Relaxed structures from a DFT study of interstitial P in CdSe (P63mc)

They can include metastable forms and reference structures, such as a clean host or a free molecule. Learned potentials proposed many of the starting structures, and made any amorphous part.

A periodic cell (Cd24PSe24, charge -1), relaxed in r2SCAN+rVV10:
49
Lattice="8.6326 0 -7.0431 -4.3163 7.476 -7.0431 4.3163 7.476 7.0431" pbc="T T T"
P 2.966 6.556 -11.618
Cd 4.847 5.136 -10.562
Se 2.136 8.704 -8.026
Se 4.566 5.056 -7.902
Se 6.506 8.802 -7.908
Cd 2.054 6.062 -7.63
Cd 4.386 2.573 -7.068
Cd 4.262 9.938 -7.093
Cd 6.636 6.325 -6.952
Cd -2.367 6.299 -6.924
Cd 6.453 13.686 -6.892
Se 2.295 6.121 -4.795
Se 4.139 9.847 -4.468
Se 0.096 10.055 -4.461
Se 8.837 10.116 -4.459
Se 4.445 2.579 -4.421
Se 8.745 2.724 -4.44
Se -1.719 6.477 -4.387
Se 6.585 6.541 -4.327
Cd 4.448 5.127 -3.673
Cd 2.069 8.456 -3.663
Cd 6.628 1.29 -3.633
Cd 0.283 4.969 -3.61
Cd 6.529 9.187 -3.561
Cd 2.31 1.342 -3.52
Cd 8.664 5.169 -3.499
Cd -2.103 8.928 -3.505
Cd 3.635 12.21 -3.35
Se 6.176 12.602 -3.205
Se 0.054 5.004 -0.963
Se 4.351 4.991 -1.003
Se 2.126 8.632 -1.005
Se -0.061 12.483 -0.972
Se 2.161 1.268 -0.89
Se 8.666 4.995 -0.857
Se 10.815 8.701 -0.872
Se 6.518 8.828 -0.921
Se 3.948 12.3 -0.681
Cd 6.488 6.287 -0.167
Cd 4.343 2.501 -0.059
Cd 0.08 10.018 -0.052
Cd -0.001 2.537 -0.035
Cd 2.204 6.184 -0.042
Cd 4.256 9.811 0.028
Se 6.39 6.389 2.494
Se 2.195 6.314 2.583
Se 4.401 9.94 2.661
Cd 4.321 5.058 3.458
Cd 2.23 8.756 3.555

A periodic cell (Cd24PSe24, charge +1), relaxed in r2SCAN+rVV10:
49
Lattice="8.6326 0 -7.0431 -4.3163 7.476 -7.0431 4.3163 7.476 7.0431" pbc="T T T"
Cd 4.365 5.12 -10.565
P 5.186 8.318 -9.948
Se 6.265 8.887 -7.958
Se 4.267 4.996 -7.928
Se 2.076 8.687 -7.942
Cd 6.37 6.303 -7.09
Cd 4.263 2.518 -7.014
Cd 2.113 6.222 -7.013
Cd 8.615 2.488 -6.907
Cd 4.075 10.036 -6.93
Se -1.962 5.596 -4.712
Se 0.247 10.049 -4.513
Se 4.149 2.56 -4.368
Se 2.13 6.249 -4.373
Se 6.466 6.262 -4.448
Cd -1.431 8.137 -4.353
Se 8.582 10.037 -4.423
Se 6.498 13.78 -4.411
Se 4.373 9.952 -4.348
Se 8.516 2.593 -4.135
Cd 4.387 12.453 -3.584
Cd 6.251 1.288 -3.527
Cd 4.321 5.056 -3.523
Cd 6.529 8.719 -3.488
Cd 10.719 8.8 -3.494
Cd 2.146 1.149 -3.37
Cd 0.186 4.754 -3.413
Cd 8.592 5.171 -3.36
Cd 2.264 8.713 -3.445
Se 4.37 12.403 -0.957
Se 4.254 5.091 -0.881
Se 6.441 8.747 -0.861
Se -0.152 12.484 -0.929
Se -0.088 4.972 -0.798
Se 8.528 5.041 -0.758
Se 2.101 8.732 -0.83
Se 10.769 8.799 -0.828
Se 2.138 1.23 -0.694
Cd 2.135 13.555 -0.268
Cd 4.345 2.603 -0.112
Cd 2.063 6.24 0.035
Cd 10.704 6.309 0.013
Cd -0.009 10.043 -0.018
Cd 4.283 9.97 0.045
Cd 6.38 6.313 0.106
Se 6.464 6.175 2.735
Se 2.091 6.291 2.672
Se 4.353 9.799 2.68
Cd 4.212 5.005 3.499

A periodic cell (Cd24PSe24, charge +1, atomic moments summing to 1.1 μB), relaxed in r2SCAN+rVV10:
49
Lattice="8.6326 0 -7.0431 -4.3163 7.476 -7.0431 4.3163 7.476 7.0431" pbc="T T T"
Cd 4.345 4.981 -10.487
Cd 1.777 8.52 -10.4
Se 4.327 4.951 -7.866
Se 6.491 8.647 -7.856
Se 2.14 8.69 -7.856
Cd 4.33 9.948 -7.115
Cd 2.161 6.182 -7.013
Cd 6.49 6.15 -6.982
Cd -0.007 9.968 -6.98
Cd 6.486 13.692 -6.999
Se 7.698 2.633 -4.89
Se 4.35 9.987 -4.469
Se 4.162 2.468 -4.407
Se -2.157 6.176 -4.435
Se 2.232 6.224 -4.384
Se 6.468 6.267 -4.353
Se 0.176 9.962 -4.359
Se 8.579 10.014 -4.415
Se 6.492 13.646 -4.371
P 9.666 3.048 -4.123
Cd 0.056 5.013 -3.577
Cd 4.356 4.931 -3.496
Cd 2.308 8.692 -3.488
Cd 6.449 8.759 -3.513
Cd 4.317 12.421 -3.508
Cd 0.011 12.454 -3.496
Cd -1.789 8.499 -3.392
Cd 8.695 5.395 -3.332
Se 10.66 8.63 -0.997
Se 4.322 4.945 -0.864
Se 0 5.001 -0.937
Se 2.156 8.709 -0.863
Se 6.432 8.701 -0.881
Se -0.032 12.437 -0.869
Se 4.321 12.442 -0.87
Se 2.176 1.216 -0.835
Se 8.597 5.008 -0.767
Cd -0.079 2.435 -0.45
Cd 2.164 6.202 -0.057
Cd 8.585 9.924 -0.006
Cd 0.003 9.954 -0.002
Cd 4.304 9.957 0.011
Cd 2.142 13.655 -0.039
Cd 6.412 6.247 0.057
Se 2.254 6.315 2.584
Se 6.484 6.21 2.685
Se 4.306 9.994 2.651
Cd 2.108 8.799 3.414
Cd 6.379 8.673 3.563

A periodic cell (Cd24PSe24, charge +3), relaxed in r2SCAN+rVV10:
49
Lattice="8.6326 0 -7.0431 -4.3163 7.476 -7.0431 4.3163 7.476 7.0431" pbc="T T T"
P 4.33 7.494 -12.423
Se 6.492 8.749 -7.855
Se 4.315 4.936 -7.84
Se 2.118 8.719 -7.847
Cd 2.178 6.225 -7.085
Cd 6.426 6.258 -7.072
Cd 4.298 9.922 -7.072
Se 8.65 2.187 -4.462
Se 2.136 6.304 -4.456
Se 6.794 13.887 -4.453
Se 4.232 2.56 -4.427
Se 6.426 6.211 -4.446
Se -2.431 6.426 -4.447
Se 8.658 9.863 -4.423
Se 0.137 10.049 -4.425
Se 4.401 9.955 -4.446
Cd 2.142 1.281 -3.49
Cd 4.264 5.035 -3.525
Cd 10.796 8.645 -3.501
Cd 6.498 8.681 -3.499
Cd 2.24 8.751 -3.504
Cd 0.053 12.502 -3.49
Cd 6.245 1.409 -3.351
Cd 0.313 4.814 -3.446
Cd 8.612 5.319 -3.442
Cd -1.882 8.9 -3.358
Cd 3.986 12.267 -3.427
Cd 8.661 12.183 -3.347
Se 2.15 1.265 -0.854
Se 8.548 4.923 -0.885
Se 4.286 4.984 -0.907
Se -0.032 5.075 -0.894
Se 2.169 8.72 -0.89
Se 6.471 8.698 -0.887
Se 10.773 8.684 -0.863
Se 0.011 12.444 -0.857
Se 4.38 12.402 -0.879
Cd -0.037 2.582 -0.19
Cd 10.712 6.142 -0.155
Cd 2.239 13.675 -0.169
Cd 4.28 2.535 -0.005
Cd 2.176 6.249 -0.028
Cd 6.41 6.229 -0.03
Cd 4.324 9.901 -0.005
Cd 8.615 9.896 -0.006
Cd 0.052 9.963 -0.003
Se 2.195 6.167 2.613
Se 6.492 6.301 2.612
Se 4.272 9.937 2.634

A periodic cell (Cd24PSe24, atomic moments summing to 0.6 μB), relaxed in r2SCAN+rVV10:
49
Lattice="8.6326 0 -7.0431 -4.3163 7.476 -7.0431 4.3163 7.476 7.0431" pbc="T T T"
P 2.849 6.799 -11.764
Cd 4.644 4.957 -10.453
Se 2.182 8.782 -7.983
Se 6.509 8.765 -7.94
Se 4.507 5.016 -7.813
Cd 2.118 6.184 -7.436
Cd 4.336 9.971 -7.075
Cd 4.401 2.511 -7.03
Cd 6.626 6.307 -6.977
Se 2.204 6.154 -4.693
Se 8.851 2.781 -4.483
Se 4.259 9.793 -4.451
Se 0.09 10.004 -4.463
Se 8.735 10.031 -4.467
Se 4.433 2.522 -4.395
Se -2.023 6.348 -4.396
Se 6.544 6.359 -4.35
Cd 0.117 4.996 -3.63
Cd 4.35 5.056 -3.641
Cd 2.109 8.523 -3.618
Cd 2.286 1.283 -3.513
Cd 6.733 1.533 -3.544
Cd 8.723 5.188 -3.479
Cd -2.095 8.848 -3.532
Cd 6.554 8.882 -3.524
Cd 3.717 12.091 -3.377
Se 6.233 12.949 -3.224
Se 0.043 5.028 -0.984
Se 4.332 5.012 -0.981
Se 2.154 8.685 -0.976
Se -0.02 12.455 -1.001
Se 2.178 1.272 -0.888
Se 8.659 5.007 -0.851
Se 10.838 8.745 -0.928
Se 6.53 8.801 -0.889
Se 4.083 12.365 -0.749
Cd 4.341 2.534 -0.058
Cd 0.019 2.56 -0.07
Cd 2.183 6.221 -0.057
Cd 6.473 6.275 -0.122
Cd 0.055 9.999 -0.07
Cd 10.806 6.229 -0.024
Cd 4.292 9.867 0.012
Cd 2.003 13.762 0.029
Se 6.455 6.311 2.535
Se 2.223 6.337 2.571
Se 4.42 9.96 2.638
Cd 4.323 5.025 3.417
Cd 2.239 8.79 3.493

A periodic cell (Cd24PSe24, charge +2, atomic moments summing to 0.6 μB), relaxed in r2SCAN+rVV10:
49
Lattice="8.6326 0 -7.0431 -4.3163 7.476 -7.0431 4.3163 7.476 7.0431" pbc="T T T"
P 4.984 8.256 -9.784
Se 6.326 8.859 -8.038
Se 4.267 5.015 -7.926
Se 2.099 8.697 -7.95
Cd 8.612 2.431 -7.063
Cd 6.403 6.267 -7.091
Cd 4.252 2.537 -7.021
Cd 2.094 6.218 -7.024
Cd 4.11 10.049 -6.939
Se -2.049 5.764 -4.581
Se 6.481 6.23 -4.459
Se 0.184 10.087 -4.484
Se 4.179 2.579 -4.379
Se 2.118 6.264 -4.39
Se 4.375 9.97 -4.364
Se 8.594 9.961 -4.427
Se 6.487 13.779 -4.383
Cd -1.52 8.251 -4.343
Se 8.684 2.516 -4.142
Cd 6.259 1.306 -3.549
Cd 4.309 5.077 -3.532
Cd 2.246 8.73 -3.497
Cd 6.493 8.679 -3.498
Cd 10.761 8.77 -3.48
Cd 8.577 12.447 -3.511
Cd 4.356 12.467 -3.545
Cd 2.151 1.185 -3.402
Cd 0.164 4.811 -3.413
Cd 8.61 5.152 -3.372
Se 4.274 5.084 -0.897
Se 2.119 8.698 -0.874
Se 6.452 8.747 -0.876
Se 4.336 12.389 -0.919
Se -0.147 12.498 -0.907
Se -0.06 4.951 -0.785
Se 8.533 5.03 -0.779
Se 10.733 8.761 -0.822
Se 2.178 1.213 -0.719
Cd 2.131 13.559 -0.197
Cd 4.358 2.612 -0.105
Cd 2.095 6.221 0.03
Cd 10.688 6.279 0.047
Cd 4.289 9.934 0.032
Cd 0.14 10.101 0.016
Cd 6.389 6.314 0.086
Se 6.471 6.206 2.714
Se 2.096 6.282 2.66
Se 4.343 9.86 2.676
Cd 4.236 5.075 3.519

A periodic cell (Cd24PSe24, charge -3), relaxed in r2SCAN+rVV10:
49
Lattice="8.6326 0 -7.0431 -4.3163 7.476 -7.0431 4.3163 7.476 7.0431" pbc="T T T"
P 4.308 7.472 -12.319
Cd 4.293 5.324 -10.764
Cd 2.463 8.564 -10.76
Cd 6.193 8.531 -10.748
Se 4.298 5.04 -8.021
Se 2.227 8.706 -8.024
Se 6.432 8.67 -8.008
Cd 2.076 6.193 -7.164
Cd 4.331 10.062 -7.16
Cd 4.305 2.564 -7.116
Cd 6.538 6.17 -7.143
Cd 0.081 9.927 -7.108
Cd 8.564 9.93 -7.104
Cd 8.673 2.241 -6.653
Cd -2.388 6.331 -6.66
Cd 6.664 13.862 -6.633
Se 4.504 2.43 -4.462
Se 2.357 6.114 -4.475
Se 6.519 6.428 -4.453
Se -0.138 9.844 -4.457
Se 4.126 9.868 -4.468
Se 8.597 10.157 -4.45
Se -1.64 5.925 -4.052
Se 8.678 3.09 -4.041
Se 5.934 13.419 -4.026
Cd 4.541 4.925 -3.578
Cd 2.006 8.569 -3.573
Cd 6.419 8.921 -3.58
Cd -0.232 12.316 -3.52
Cd 0.457 4.719 -3.276
Cd 8.71 5.512 -3.284
Cd 3.827 12.208 -3.277
Se 2.255 1.242 -0.941
Se 4.378 4.984 -0.916
Se 2.127 8.665 -0.91
Se 6.429 8.766 -0.912
Se 10.75 8.802 -0.935
Se -0.053 12.392 -0.93
Se 0.095 4.764 -0.66
Se 8.777 5.183 -0.666
Se 4.07 12.478 -0.662
Cd 2.18 6.181 0.025
Cd 6.504 6.262 0.026
Cd 4.261 9.967 0.035
Se 6.231 6.142 2.64
Se 2.232 6.501 2.632
Se 4.516 9.828 2.649
Cd 6.711 8.589 3.503
Cd 2.164 9.007 3.52

A periodic cell (Cd24PSe24, charge +2, atomic moments summing to 0.6 μB), relaxed in r2SCAN+rVV10:
49
Lattice="8.6326 0 -7.0431 -4.3163 7.476 -7.0431 4.3163 7.476 7.0431" pbc="T T T"
Cd 4.371 4.959 -10.559
Cd 2.28 8.727 -10.627
Cd 7.809 2.762 -7.967
Se 2.119 8.674 -7.988
Se 4.367 4.927 -7.918
Se 6.393 8.761 -7.884
Cd 8.568 9.982 -7.07
Cd 2.254 6.22 -7.038
Cd 6.431 6.296 -7.02
Cd 4.203 9.926 -7.004
Cd 6.474 13.607 -7.047
Cd 0.154 10.005 -6.876
P 8.965 1.006 -6.283
Se 8.882 2.465 -4.538
Se -2.112 6.19 -4.42
Se 6.482 6.249 -4.393
Se 2.301 6.278 -4.398
Se 4.352 10.007 -4.387
Se 8.557 9.99 -4.442
Se 6.563 13.721 -4.42
Se 4.345 2.453 -4.326
Se 0.113 9.918 -4.286
Cd 0.127 5.115 -3.602
Cd 4.377 4.942 -3.485
Cd 8.699 5.218 -3.542
Cd 6.465 8.729 -3.467
Cd 0.136 12.414 -3.478
Cd 4.441 12.466 -3.477
Cd -1.957 8.588 -3.402
Cd 2.301 8.722 -3.399
Se 10.266 8.513 -1.09
Se 4.384 4.924 -0.853
Se 8.627 4.901 -0.935
Se -0.012 5.145 -0.933
Se 0.038 12.468 -0.863
Se 2.1 8.684 -0.777
Se 6.315 8.66 -0.829
Se 4.442 12.366 -0.834
Se 2.123 1.305 -0.63
Cd 2.27 6.17 -0.005
Cd 6.54 6.192 0.041
Cd 2.289 13.525 -0.022
Cd 4.226 9.913 0.15
Cd 8.373 9.979 0.092
Se 2.308 6.161 2.614
Se 6.581 6.213 2.7
Se 4.292 9.995 2.833
Cd 2.036 8.659 3.3
Cd 6.468 8.693 3.492

A periodic cell (Cd24PSe24, charge +3), relaxed in HSE06:
49
Lattice="8.6326 0 -7.0431 -4.3163 7.476 -7.0431 4.3163 7.476 7.0431" pbc="T T T"
P 4.33 7.494 -12.442
Se 6.495 8.748 -7.858
Se 4.314 4.935 -7.842
Se 2.114 8.721 -7.849
Cd 2.174 6.223 -7.085
Cd 6.431 6.256 -7.076
Cd 4.298 9.925 -7.076
Se 8.648 2.151 -4.471
Se 2.14 6.301 -4.452
Se -2.463 6.441 -4.456
Se 6.826 13.903 -4.46
Se 4.234 2.555 -4.421
Se 6.43 6.213 -4.445
Se 8.661 9.865 -4.418
Se 0.13 10.049 -4.419
Se 4.395 9.953 -4.447
Cd 2.14 1.28 -3.487
Cd 4.268 5.033 -3.524
Cd 10.801 8.649 -3.497
Cd 6.497 8.682 -3.501
Cd 2.237 8.753 -3.505
Cd 0.053 12.504 -3.487
Cd 0.322 4.809 -3.439
Cd 8.617 5.331 -3.436
Cd -1.881 8.899 -3.356
Cd 3.977 12.262 -3.424
Cd 6.244 1.411 -3.349
Cd 8.662 12.179 -3.345
Se 2.147 1.263 -0.855
Se 8.555 4.932 -0.885
Se 4.282 4.984 -0.904
Se -0.026 5.062 -0.894
Se 2.17 8.72 -0.89
Se 6.471 8.693 -0.886
Se 10.775 8.683 -0.862
Se 0.012 12.449 -0.855
Se 4.368 12.406 -0.877
Cd -0.036 2.575 -0.197
Cd 10.717 6.147 -0.164
Cd 2.233 13.68 -0.176
Cd 4.273 2.532 -0.001
Cd 6.408 6.225 -0.027
Cd 2.172 6.251 -0.025
Cd 4.326 9.902 -0.005
Cd 8.616 9.892 -0.004
Cd 0.053 9.968 -0.002
Se 2.196 6.174 2.618
Se 6.489 6.299 2.617
Se 4.276 9.939 2.635

A periodic cell (Cd24PSe24, charge +2, net moment 1 μB), relaxed in HSE06:
49
Lattice="8.6326 0 -7.0431 -4.3163 7.476 -7.0431 4.3163 7.476 7.0431" pbc="T T T"
P 4.977 8.263 -9.781
Se 6.302 8.837 -8.035
Se 4.262 5.022 -7.932
Se 2.105 8.701 -7.949
Cd 8.608 2.428 -7.08
Cd 6.405 6.247 -7.082
Cd 4.25 2.542 -7.02
Cd 2.09 6.221 -7.028
Cd 4.1 10.056 -6.936
Se -2.052 5.789 -4.576
Se 0.184 10.076 -4.491
Se 4.188 2.578 -4.377
Se 6.481 6.229 -4.448
Se 2.118 6.265 -4.391
Cd -1.519 8.256 -4.355
Se 4.371 9.968 -4.369
Se 8.597 9.964 -4.426
Se 6.486 13.78 -4.382
Se 8.682 2.504 -4.136
Cd 6.253 1.299 -3.542
Cd 4.305 5.078 -3.528
Cd 2.247 8.731 -3.497
Cd 6.493 8.682 -3.497
Cd 10.761 8.77 -3.48
Cd 4.359 12.464 -3.546
Cd 8.578 12.451 -3.515
Cd 2.154 1.187 -3.407
Cd 0.16 4.814 -3.423
Cd 8.614 5.151 -3.368
Se 4.272 5.083 -0.892
Se 2.123 8.703 -0.873
Se 6.455 8.744 -0.874
Se 4.334 12.389 -0.92
Se -0.136 12.502 -0.91
Se -0.051 4.948 -0.796
Se 8.534 5.035 -0.778
Se 10.727 8.758 -0.822
Se 2.178 1.212 -0.721
Cd 2.137 13.561 -0.195
Cd 4.361 2.611 -0.107
Cd 2.094 6.224 0.033
Cd 10.692 6.277 0.046
Cd 4.294 9.934 0.034
Cd 0.146 10.108 0.015
Cd 6.39 6.312 0.089
Se 6.47 6.206 2.718
Se 2.098 6.28 2.665
Se 4.342 9.862 2.679
Cd 4.236 5.067 3.517

A periodic cell (Cd24PSe24, charge +1), relaxed in HSE06:
49
Lattice="8.6326 0 -7.0431 -4.3163 7.476 -7.0431 4.3163 7.476 7.0431" pbc="T T T"
Cd 4.363 5.116 -10.57
P 5.194 8.338 -9.95
Se 6.241 8.874 -7.95
Se 4.267 5.005 -7.933
Se 2.077 8.692 -7.938
Cd 6.374 6.293 -7.084
Cd 4.259 2.525 -7.011
Cd 2.111 6.224 -7.016
Cd 8.609 2.483 -6.91
Cd 4.068 10.043 -6.933
Se -1.963 5.615 -4.701
Se 0.244 10.036 -4.518
Se 4.162 2.557 -4.362
Se 2.131 6.249 -4.373
Se 6.467 6.26 -4.441
Cd -1.43 8.137 -4.357
Se 4.368 9.953 -4.357
Se 8.586 10.027 -4.428
Se 6.498 13.783 -4.411
Se 8.512 2.588 -4.134
Cd 4.39 12.451 -3.583
Cd 6.256 1.286 -3.52
Cd 4.32 5.056 -3.519
Cd 6.522 8.719 -3.491
Cd 10.725 8.801 -3.492
Cd 2.148 1.153 -3.374
Cd 0.185 4.756 -3.416
Cd 8.595 5.168 -3.36
Cd 2.266 8.714 -3.448
Se 4.366 12.401 -0.955
Se 4.253 5.085 -0.877
Se 6.443 8.745 -0.86
Se -0.142 12.49 -0.934
Se -0.078 4.968 -0.8
Se 8.527 5.048 -0.76
Se 2.1 8.734 -0.833
Se 10.758 8.795 -0.824
Se 2.134 1.228 -0.697
Cd 2.14 13.555 -0.257
Cd 4.341 2.599 -0.111
Cd 2.064 6.241 0.037
Cd 10.706 6.305 0.013
Cd -0.008 10.049 -0.026
Cd 4.284 9.968 0.043
Cd 6.38 6.313 0.106
Se 6.466 6.178 2.736
Se 2.092 6.288 2.675
Se 4.355 9.805 2.68
Cd 4.213 4.999 3.494

A periodic cell (Cd24PSe24, net moment 1 μB), relaxed in HSE06:
49
Lattice="8.6326 0 -7.0431 -4.3163 7.476 -7.0431 4.3163 7.476 7.0431" pbc="T T T"
P 2.828 6.813 -11.772
Cd 4.643 4.948 -10.444
Se 2.184 8.78 -7.987
Se 6.509 8.767 -7.938
Se 4.492 5.007 -7.817
Cd 2.118 6.186 -7.43
Cd 4.334 9.968 -7.071
Cd 4.397 2.508 -7.027
Cd 6.614 6.304 -6.987
Se 2.204 6.157 -4.673
Se 8.848 2.769 -4.48
Se 0.087 10.006 -4.466
Se 8.736 10.03 -4.465
Se 4.427 2.524 -4.394
Se -2.043 6.345 -4.396
Se 6.549 6.361 -4.358
Se 4.263 9.805 -4.446
Cd 0.108 5 -3.633
Cd 4.357 5.056 -3.64
Cd 2.113 8.532 -3.618
Cd 2.285 1.276 -3.509
Cd 6.729 1.548 -3.539
Cd 8.723 5.183 -3.485
Cd -2.094 8.845 -3.533
Cd 6.555 8.882 -3.524
Cd 3.734 12.099 -3.379
Se 6.245 12.964 -3.226
Se 0.041 5.029 -0.983
Se 4.336 5.009 -0.978
Se 2.158 8.681 -0.973
Se -0.012 12.457 -0.996
Se 2.176 1.266 -0.885
Se 8.656 5.005 -0.856
Se 6.527 8.797 -0.887
Se 10.838 8.753 -0.925
Se 4.1 12.364 -0.769
Cd 4.341 2.526 -0.062
Cd 0.021 2.562 -0.07
Cd 2.184 6.216 -0.056
Cd 6.474 6.274 -0.117
Cd 0.056 9.998 -0.072
Cd 10.808 6.229 -0.045
Cd 4.294 9.871 0.012
Cd 2.019 13.754 0.028
Se 6.454 6.302 2.542
Se 2.221 6.339 2.572
Se 4.423 9.96 2.638
Cd 4.318 5.027 3.418
Cd 2.243 8.794 3.496

A periodic cell (Cd24PSe24, charge -1), relaxed in HSE06:
49
Lattice="8.6326 0 -7.0431 -4.3163 7.476 -7.0431 4.3163 7.476 7.0431" pbc="T T T"
P 2.941 6.545 -11.608
Cd 4.835 5.136 -10.56
Se 2.135 8.707 -8.032
Se 4.557 5.046 -7.912
Se 6.506 8.809 -7.908
Cd 2.057 6.066 -7.622
Cd 4.386 2.571 -7.069
Cd 4.259 9.935 -7.09
Cd 6.625 6.327 -6.966
Cd -2.348 6.295 -6.936
Cd 6.458 13.687 -6.901
Se 2.29 6.123 -4.762
Se 4.156 9.86 -4.463
Se 0.091 10.057 -4.465
Se 8.831 10.123 -4.458
Se 4.442 2.572 -4.422
Se 8.751 2.723 -4.439
Se -1.742 6.473 -4.392
Se 6.592 6.527 -4.339
Cd 4.455 5.12 -3.67
Cd 2.077 8.474 -3.663
Cd 6.631 1.297 -3.635
Cd 0.264 4.964 -3.612
Cd 6.534 9.181 -3.558
Cd 2.308 1.331 -3.518
Cd 8.671 5.167 -3.495
Cd -2.102 8.926 -3.504
Cd 3.645 12.211 -3.358
Se 6.172 12.589 -3.186
Se 0.053 5.005 -0.959
Se 4.355 4.994 -0.997
Se 2.129 8.63 -1.002
Se -0.049 12.484 -0.966
Se 2.159 1.269 -0.888
Se 8.663 4.996 -0.851
Se 10.815 8.709 -0.876
Se 6.515 8.832 -0.918
Se 3.965 12.301 -0.71
Cd 6.489 6.293 -0.162
Cd 4.344 2.499 -0.063
Cd 0.083 10.019 -0.053
Cd -0.001 2.54 -0.035
Cd 2.204 6.184 -0.043
Cd 4.257 9.821 0.023
Se 6.386 6.379 2.501
Se 2.197 6.317 2.583
Se 4.404 9.934 2.656
Cd 4.316 5.061 3.46
Cd 2.228 8.761 3.551

A periodic cell (Cd24PSe24, net moment 1 μB), relaxed in HSE06:
49
Lattice="8.6326 0 -7.0431 -4.3163 7.476 -7.0431 4.3163 7.476 7.0431" pbc="T T T"
Cd 4.398 5.02 -10.463
Cd 1.887 8.624 -10.423
P 4.697 9.795 -10.194
Se 6.66 8.579 -7.859
Se 4.35 4.933 -7.835
Se 2.081 8.606 -7.823
Cd 4.383 9.867 -7.346
Cd 2.133 6.106 -7.013
Cd 0.001 9.961 -6.991
Cd 6.499 13.696 -6.958
Cd 6.525 6.137 -6.931
Se 7.735 2.921 -4.891
Se 4.373 9.982 -4.596
Se 4.151 2.455 -4.367
Se -2.089 6.141 -4.429
Se 2.199 6.193 -4.379
Se 0.205 9.977 -4.378
Se 8.656 10.017 -4.356
Se 6.463 6.303 -4.305
Se 6.529 13.692 -4.326
Cd 10.732 8.629 -3.564
Cd 4.334 12.401 -3.581
Cd 0.052 4.932 -3.546
Cd 4.354 4.941 -3.509
Cd -1.801 8.588 -3.541
Cd 2.356 8.691 -3.541
Cd 6.459 8.818 -3.547
Cd -0.007 12.435 -3.469
Cd 8.615 5.141 -3.313
Se 0.009 4.942 -0.924
Se 4.322 4.943 -0.864
Se 10.733 8.642 -0.932
Se 2.204 8.665 -0.89
Se 6.466 8.705 -0.894
Se 4.318 12.366 -0.922
Se 2.204 1.151 -0.808
Se -0.028 12.411 -0.839
Se 8.61 5.044 -0.702
Cd 0.015 2.392 -0.272
Cd 2.147 6.173 -0.032
Cd 4.329 9.906 0.03
Cd 8.62 9.898 0.03
Cd 2.172 13.58 -0.01
Cd 6.414 6.253 0.064
Cd 0.081 9.927 0.057
Se 2.143 6.138 2.624
Se 6.461 6.205 2.702
Se 4.259 9.905 2.666
Cd 6.37 8.669 3.593

A periodic cell (Cd24PSe24, charge +1, net moment 2 μB), relaxed in HSE06:
49
Lattice="8.6326 0 -7.0431 -4.3163 7.476 -7.0431 4.3163 7.476 7.0431" pbc="T T T"
Cd 4.343 4.985 -10.489
Cd 1.78 8.516 -10.399
Se 4.326 4.95 -7.868
Se 6.493 8.65 -7.859
Se 2.133 8.688 -7.856
Cd 4.328 9.946 -7.114
Cd 2.16 6.181 -7.011
Cd 6.489 6.153 -6.983
Cd -0.014 9.965 -6.981
Cd 6.483 13.691 -7.002
Se 7.705 2.64 -4.891
Se 4.354 9.985 -4.464
Se 4.179 2.469 -4.404
Se -2.152 6.178 -4.432
Se 2.229 6.225 -4.382
Se 6.467 6.263 -4.354
Se 0.166 9.965 -4.361
Se 8.589 10.014 -4.414
Se 6.487 13.65 -4.373
P 9.664 3.039 -4.124
Cd 0.056 5.013 -3.577
Cd 4.354 4.931 -3.491
Cd 2.303 8.696 -3.491
Cd 6.457 8.76 -3.514
Cd 4.314 12.421 -3.51
Cd 0.013 12.456 -3.498
Cd -1.767 8.491 -3.384
Cd 8.691 5.407 -3.334
Se 10.665 8.636 -0.988
Se 4.319 4.943 -0.858
Se -0.002 5.001 -0.937
Se 2.157 8.706 -0.863
Se 6.429 8.698 -0.88
Se -0.033 12.438 -0.871
Se 4.318 12.444 -0.87
Se 2.166 1.216 -0.841
Se 8.6 5.004 -0.779
Cd -0.081 2.44 -0.458
Cd 2.161 6.199 -0.052
Cd 8.582 9.923 -0.006
Cd 0.004 9.954 -0.002
Cd 4.302 9.957 0.013
Cd 2.138 13.656 -0.039
Cd 6.415 6.242 0.055
Se 2.247 6.304 2.59
Se 6.481 6.216 2.684
Se 4.306 9.993 2.655
Cd 2.113 8.793 3.418
Cd 6.386 8.68 3.557

A periodic cell (Cd24PSe24, charge -3), relaxed in HSE06:
49
Lattice="8.6326 0 -7.0431 -4.3163 7.476 -7.0431 4.3163 7.476 7.0431" pbc="T T T"
P 4.307 7.472 -12.307
Cd 4.297 5.315 -10.755
Cd 2.455 8.57 -10.751
Cd 6.207 8.541 -10.742
Se 4.299 5.038 -8.008
Se 2.222 8.703 -8.011
Se 6.431 8.672 -7.994
Cd 2.071 6.187 -7.161
Cd 4.327 10.06 -7.155
Cd 4.308 2.561 -7.117
Cd 6.541 6.171 -7.14
Cd 0.073 9.926 -7.113
Cd 8.566 9.932 -7.107
Cd 8.672 2.241 -6.663
Cd -2.39 6.327 -6.664
Cd 6.66 13.859 -6.637
Se 4.49 2.432 -4.462
Se 2.35 6.109 -4.466
Se -0.124 9.858 -4.461
Se 4.128 9.879 -4.46
Se 8.605 10.146 -4.454
Se 6.528 6.43 -4.446
Se 8.681 3.053 -4.06
Se -1.669 5.948 -4.066
Se 5.961 13.434 -4.036
Cd 4.546 4.928 -3.581
Cd 2.009 8.566 -3.577
Cd 6.42 8.927 -3.581
Cd -0.229 12.327 -3.514
Cd 0.426 4.736 -3.295
Cd 8.711 5.477 -3.302
Cd 3.854 12.228 -3.292
Se 2.254 1.235 -0.931
Se 4.377 4.983 -0.918
Se 2.125 8.663 -0.913
Se 6.43 8.767 -0.912
Se 10.749 8.801 -0.927
Se -0.061 12.391 -0.922
Se 0.1 4.775 -0.679
Se 8.766 5.182 -0.681
Se 4.074 12.466 -0.675
Cd 2.181 6.181 0.03
Cd 6.5 6.264 0.029
Cd 4.26 9.963 0.038
Se 6.241 6.143 2.643
Se 2.225 6.495 2.638
Se 4.517 9.837 2.651
Cd 6.705 8.586 3.516
Cd 2.174 9.005 3.528
